Relaxed structures: Ba2CoO4

One point defect at a time was put into Ba2CoO4: O vacancy (3-fold site); Ba vacancy (9-fold site); Ba vacancy (7-fold site). The perfect cell has 28 atoms. Its lattice was held, and the atoms relaxed.

Ba2CoO4 (Pnma), spin-polarized, not the ground state, relaxed in PBEsol:
{"group": "Pnma", "cell": {"a": 7.561, "b": 5.805, "c": 10.4}, "sites": [["Ba", "4c", 0.0121, 0.25, 0.8109], ["Ba", "4c", 0.1466, 0.75, 0.576], ["Co", "4c", 0.2238, 0.75, 0.9229], ["O", "4c", 0.0114, 0.25, 0.0841], ["O", "4c", 0.1917, 0.25, 0.5859], ["O", "8d", 0.1808, 0.5014, 0.3525]]}

A neutral O vacancy (3-fold site) in Ba2CoO4 (Pnma), 28-atom cell, spin-polarized, not the ground state, relaxed in PBEsol:
27
Lattice="0 -5.8049 0 -7.5615 0 0 0 0 -10.4003" pbc="T T T"
O -2.506 -4.659 -9.72
Ba -2.669 -1.509 -9.575
O -0.07 -1.362 -9.527
Co -5.868 -1.591 -9.397
O -5.377 -3.309 -9.131
Ba -0.093 -4.463 -8.438
O -5.191 -0.691 -7.989
Ba -3.898 -4.368 -7.306
O -1.911 -2.73 -7.336
O -1.67 -5.611 -6.631
Co -1.825 -1.479 -6.138
O -6.364 -4.121 -5.957
Ba -6.386 -1.422 -5.747
O -3.685 -3.872 -4.649
O -1.222 -1.662 -4.456
Co -5.426 -4.239 -4.381
Ba -1.183 -4.364 -4.342
O -5.858 -0.01 -3.62
O -6.007 -2.91 -3.316
Ba -3.688 -1.532 -3.173
O -2.205 -5.57 -2.119
Ba -7.515 -1.357 -1.873
O -2.285 -2.75 -1.47
Ba -4.936 -4.343 -1.027
Co -1.683 -4.356 -0.911
O -7.471 -4.412 -0.798
O -5.067 -1.164 -0.595

A neutral Ba vacancy (9-fold site) in Ba2CoO4 (Pnma), 28-atom cell, spin-polarized, not the ground state, relaxed in PBEsol:
27
Lattice="0 -5.8049 0 -7.5615 0 0 0 0 -10.4003" pbc="T T T"
Ba -2.772 -1.451 -9.706
O -2.336 -4.354 -9.643
O -0.097 -1.451 -9.634
Co -5.883 -1.451 -9.489
Ba -7.447 -4.354 -8.535
O -5.307 -2.776 -8.525
O -5.307 -0.127 -8.525
Ba -3.671 -4.354 -7.165
O -1.366 -5.799 -6.762
O -1.366 -2.908 -6.762
O -6.091 -4.354 -6.1
Ba -6.382 -1.451 -6.117
O -3.822 -1.451 -6.009
Co -2.05 -1.451 -5.989
Co -5.447 -4.354 -4.418
O -3.676 -4.354 -4.421
Ba -1.065 -4.354 -4.429
O -1.452 -1.451 -4.288
O -6.17 -2.883 -3.752
O -6.17 -0.019 -3.752
Ba -3.895 -1.451 -3.169
Ba -7.5 -1.451 -1.955
O -2.304 -5.803 -1.579
O -2.304 -2.904 -1.579
O -0.146 -4.354 -0.95
Co -1.807 -4.354 -0.871
O -5.138 -1.451 -0.687
